Computed properties of C12H4Cl4Se2S4 (P-1)

C12H4Cl4Se2S4 was derived from C12H4I4O2S4 (P-1) by replacing O by Se, then replacing I by Cl.

How was it computed?
Our DFT code relaxed the cell in r2SCAN+rVV10, with our DFT code's soft PAW datasets, plane waves to 620 eV, Gaussian smearing of 0.1 eV. That geometry also served for the hybrid HSE06 (VASP).

Computing times, on virtual CPUs of a shared AMD EPYC server
Method | k-points | One run
r2SCAN+rVV10 (our DFT code) | 4×5×4 | 2.8 min on 2 CPUs
HSE06 (VASP) | 2×3×2 | not given
One run is the wall time to compute the 26-atom cell from scratch, at fixed geometry with those k-points, plus any analysis of its bands, orbitals and charges, which differs between methods.

The formation energy's elemental references include diamond-cubic C and the S8 molecule.

What does the calculation predict?
Property | Method and value
Band gap (eV) | r2SCAN+rVV10 gives 0.11, HSE06 gives 0.22
Formation energy (eV/atom) | r2SCAN+rVV10 gives 0.103
Volume per atom (Å³) | r2SCAN+rVV10 gives 15.60

What is known of its stability?
In r2SCAN+rVV10 it is unstable against its elements.

Where are the atoms?
Triclinic, P-1 (No. 2), with a = 7.149 Å, b = 8.098 Å, c = 8.434 Å, α = 67.5°, β = 67.8°, γ = 69.6°
H 2i (0.644, 0.295, 0.028), 2i (0.130, 0.981, 0.091)
C 2i (0.658, 0.377, 0.403), 2i (0.381, 0.429, 0.671), 2i (0.530, 0.310, 0.577), 2i (0.042, 0.560, 0.418), 2i (0.250, 0.694, 0.105), 2i (0.128, 0.840, 0.167)
Se 2i (0.884, 0.222, 0.288)
S 2i (0.036, 0.205, 0.620), 2i (0.225, 0.480, 0.245)
Cl 2i (0.239, 0.341, 0.888), 2i (0.562, 0.075, 0.672)